Crystal record: HfZrTi2Se8 (Cmm2)

HfZrTi2Se8 was built from HfZrTi2O8 (Cmm2; itself made from TiO2 by substitution) by replacing O by Se.

VASP relaxed the cell in PBE, with PBE PAW potentials (Ti_sv, Se, Zr_sv, Hf_pv), a 520 eV cutoff, Gaussian smearing of 0.02 eV. A copy was also relaxed with the machine-learned potential SevenNet-0+D3(BJ).

Computing times, on virtual CPUs of a shared server
Method | k-points | One run
PBE (VASP) | 4×4×3 | 4.4 min on 1 CPU
revTPSS (VASP) | 4×4×3 | 7.2 min on 1 CPU
SevenNet-0+D3(BJ) | n/a | under 1 s on 1 CPU
One run is the wall time to compute the 12-atom cell from scratch, at fixed geometry with those k-points, plus any analysis of its bands, orbitals and charges, which differs between methods.

A machine-learned potential finds that this structure, once disturbed, distorts and gains at least 16 meV per atom.

data_HfZrTi2Se8
_symmetry_space_group_name_H-M 'Cmm2'
_symmetry_Int_Tables_number 35
_cell_length_a 8.982
_cell_length_b 8.985
_cell_length_c 7.419
_cell_angle_alpha 90
_cell_angle_beta 90
_cell_angle_gamma 90
loop_
_atom_site_label
_atom_site_fract_x
_atom_site_fract_y
_atom_site_fract_z
Se1 0 0.3 0.2612
Se2 0.1993 0 0.0104
Se3 0 0.3039 0.74
Se4 0.2006 0 0.4864
Ti1 0 0 0.263
Ti2 0 0.5 0.4883
Zr1 0 0 0.7542
Hf1 0 0.5 0.9984

Hf has 6 Se at 2.60 to 2.70 Å; Zr has 6 Se at 2.61 to 2.73 Å; Ti has 6 Se at 2.45 to 2.70 Å.

At 0 K, PBE finds it unstable against strain.

Formation energy (eV/atom): PBE gives −1.073, SevenNet-0+D3(BJ) gives −1.096
Volume per atom (Å³): PBE gives 24.95, SevenNet-0+D3(BJ) gives 24.11
Highest TO phonon at Γ (cm⁻¹): PBE gives 275, SevenNet-0+D3(BJ) gives 255

It has no band gap in PBE.